Relaxed structures: BaMgC2O6

Films of BaMgC2O6 with (11-20) faces were cut to different thicknesses. Each has the bulk's composition, and bare surfaces. The in-plane lattice was held at the bulk's, and all atoms relaxed.

BaMgC2O6 (R-3m), relaxed in PBE (VASP):
{"group": "R-3m", "cell": {"a": 5.079, "c": 16.869}, "sites": [["Ba", "3a", 0, 0, 0], ["C", "6c", 0, 0, 0.2403], ["Mg", "3b", 0, 0, 0.5], ["O", "18h", 0.0388, 0.5194, 0.9092]]}

The (11-20) surface of BaMgC2O6 (R-3m), 5.1 Å film, relaxed in PBE (VASP):
20
Lattice="8.1247 0 0 -1.775 6.0882 0 0 0 17.783" pbc="T T F"
O 2.356 0.646 6.63
O 3.994 5.442 6.63
O 6.888 1.16 7.449
O -0.538 4.928 7.449
C 6.129 0.107 7.573
C 0.221 5.981 7.573
Ba 3.175 3.044 7.679
Mg -0.887 3.044 7.986
O 2.363 0.22 8.836
O 3.987 5.869 8.836
O 0.812 2.824 8.947
O 5.537 3.264 8.947
Mg 4.062 0 9.797
Ba 0 0 10.104
C 5.171 2.937 10.21
C 1.179 3.152 10.21
O 4.412 1.884 10.334
O 1.938 4.205 10.334
O 0.819 2.398 11.153
O 5.531 3.69 11.153

The (11-20) surface of BaMgC2O6 (R-3m), 7.6 Å film, relaxed in PBE (VASP):
30
Lattice="8.1247 0 0 -1.775 6.0882 0 0 0 20.3224" pbc="T T F"
O 2.376 0.718 6.666
O 3.973 5.37 6.666
O 6.484 1.354 7.207
O -0.134 4.735 7.207
C 5.948 0.196 7.523
C 0.401 5.892 7.523
Ba 3.175 3.044 7.64
Mg -0.887 3.044 7.81
O 2.471 0.018 8.805
O 3.879 6.07 8.805
O 0.616 2.556 9.042
O 5.734 3.532 9.042
Ba 0 0 10.161
Mg 4.062 0 10.161
O 4.288 2.216 10.161
C 1.088 3.04 10.161
C 5.262 3.048 10.161
O 2.062 3.872 10.161
O 0.616 2.556 11.28
O 5.734 3.532 11.28
O 2.471 0.018 11.517
O 3.879 6.07 11.517
Mg -0.887 3.044 12.512
Ba 3.175 3.044 12.682
C 5.948 0.196 12.799
C 0.401 5.892 12.799
O 6.484 1.354 13.116
O -0.134 4.735 13.116
O 2.376 0.718 13.656
O 3.973 5.37 13.656

The (11-20) surface of BaMgC2O6 (R-3m), 10.2 Å film, relaxed in PBE (VASP):
40
Lattice="8.1247 0 0 -1.775 6.0882 0 0 0 22.8618" pbc="T T F"
O 2.415 0.701 6.695
O 3.935 5.387 6.695
O 6.487 1.366 7.183
O -0.137 4.723 7.183
C 5.96 0.219 7.53
C 0.389 5.87 7.53
Ba 3.175 3.044 7.639
Mg -0.887 3.044 7.824
O 5.714 0.017 8.831
O 0.636 6.071 8.831
O 0.63 2.552 9.031
O 5.72 3.536 9.031
Mg 4.062 0 10.065
O 4.307 2.146 10.102
C 5.294 2.981 10.142
C 1.055 3.107 10.142
O 2.043 3.943 10.102
Ba 0 0 10.233
O 0.557 2.719 11.266
O 5.792 3.369 11.266
O 2.618 0.325 11.595
O 3.732 5.763 11.595
Ba 3.175 3.044 12.629
C 6.005 0.063 12.72
C 0.344 6.025 12.72
O 6.993 0.898 12.76
Mg -0.887 3.044 12.797
O -0.643 5.19 12.76
O 2.545 0.492 13.83
O 3.804 5.596 13.83
O 5.586 3.027 14.031
O 0.764 3.061 14.031
Mg 4.062 0 15.038
Ba 0 0 15.223
C 5.339 2.826 15.332
C 1.01 3.263 15.332
O 4.813 1.678 15.679
O 1.537 4.41 15.679
O 0.76 2.343 16.167
O 5.59 3.745 16.167
